Relaxed structures: Sb2Se2Te

One point defect at a time was put into strained Sb2Se2Te: Te vacancy; Sb-on-Te antisite; Sb interstitial. The perfect cell has 35 atoms. Its lattice was held, and the atoms relaxed.

Sb2Se2Te (R3m), under +2% of biaxial strain in the (0001) plane, relaxed in PBE+D3(BJ) (VASP):
{"group": "R3m", "cell": {"a": 4.189, "c": 27.985}, "sites": [["Sb", "3a", 0, 0, 0.3925], ["Sb", "3a", 0, 0, 0.599], ["Se", "3a", 0, 0, 0.7789], ["Se", "3a", 0, 0, 0.9969], ["Te", "3a", 0, 0, 0.2035]]}

A neutral Te vacancy in Sb2Se2Te (R3m), under +2% of biaxial strain in the (0001) plane, 35-atom cell, relaxed in PBE+D3(BJ) (VASP):
{"group": "R3", "cell": {"a": 11.083, "c": 27.985}, "sites": [["Sb", "3a", 0, 0, 0.1773], ["Sb", "3a", 0, 0, 0.973], ["Sb", "9b", 0.0451, 0.8082, 0.8464], ["Sb", "9b", 0.0483, 0.8104, 0.6401], ["Sb", "9b", 0.1441, 0.431, 0.1783], ["Sb", "9b", 0.1589, 0.4465, 0.972], ["Se", "3a", 0, 0, 0.5738], ["Se", "3a", 0, 0, 0.794], ["Se", "9b", 0.0464, 0.8084, 0.2407], ["Se", "9b", 0.0502, 0.8161, 0.4586], ["Se", "9b", 0.1322, 0.4292, 0.5766], ["Se", "9b", 0.144, 0.4257, 0.7925], ["Te", "9b", 0.0524, 0.8084, 0.0336], ["Te", "9b", 0.1403, 0.4238, 0.3669]]}

A neutral Sb-on-Te antisite in Sb2Se2Te (R3m), under +2% of biaxial strain in the (0001) plane, 35-atom cell, relaxed in PBE+D3(BJ) (VASP):
{"group": "R3", "cell": {"a": 11.083, "c": 27.985}, "sites": [["Sb", "3a", 0, 0, 0.1785], ["Sb", "3a", 0, 0, 0.3741], ["Sb", "3a", 0, 0, 0.972], ["Sb", "9b", 0.0443, 0.8084, 0.8458], ["Sb", "9b", 0.0475, 0.8088, 0.6379], ["Sb", "9b", 0.1438, 0.4254, 0.1782], ["Sb", "9b", 0.1471, 0.4343, 0.9773], ["Se", "3a", 0, 0, 0.5747], ["Se", "3a", 0, 0, 0.7916], ["Se", "9b", 0.0472, 0.8073, 0.2404], ["Se", "9b", 0.0478, 0.811, 0.4573], ["Se", "9b", 0.1432, 0.4314, 0.7917], ["Se", "9b", 0.1467, 0.4301, 0.5728], ["Te", "9b", 0.0463, 0.809, 0.0348], ["Te", "9b", 0.1439, 0.4303, 0.3679]]}

A neutral Sb interstitial in Sb2Se2Te (R3m), under +2% of biaxial strain in the (0001) plane, 35-atom cell, relaxed in PBE+D3(BJ) (VASP):
{"group": "R3", "cell": {"a": 11.083, "c": 27.985}, "sites": [["Sb", "3a", 0, 0, 0.1101], ["Sb", "3a", 0, 0, 0.2601], ["Sb", "3a", 0, 0, 0.3635], ["Sb", "9b", 0.0391, 0.8105, 0.9858], ["Sb", "9b", 0.0572, 0.8186, 0.7801], ["Sb", "9b", 0.1405, 0.4302, 0.1156], ["Sb", "9b", 0.1459, 0.4366, 0.3194], ["Se", "3a", 0, 0, 0.7177], ["Se", "3a", 0, 0, 0.9295], ["Se", "9b", 0.04, 0.8063, 0.5986], ["Se", "9b", 0.0519, 0.7842, 0.3812], ["Se", "9b", 0.1147, 0.3929, 0.9319], ["Se", "9b", 0.1385, 0.4321, 0.7157], ["Te", "3a", 0, 0, 0.5107], ["Te", "9b", 0.0482, 0.8109, 0.1741], ["Te", "9b", 0.1528, 0.4247, 0.5094]]}
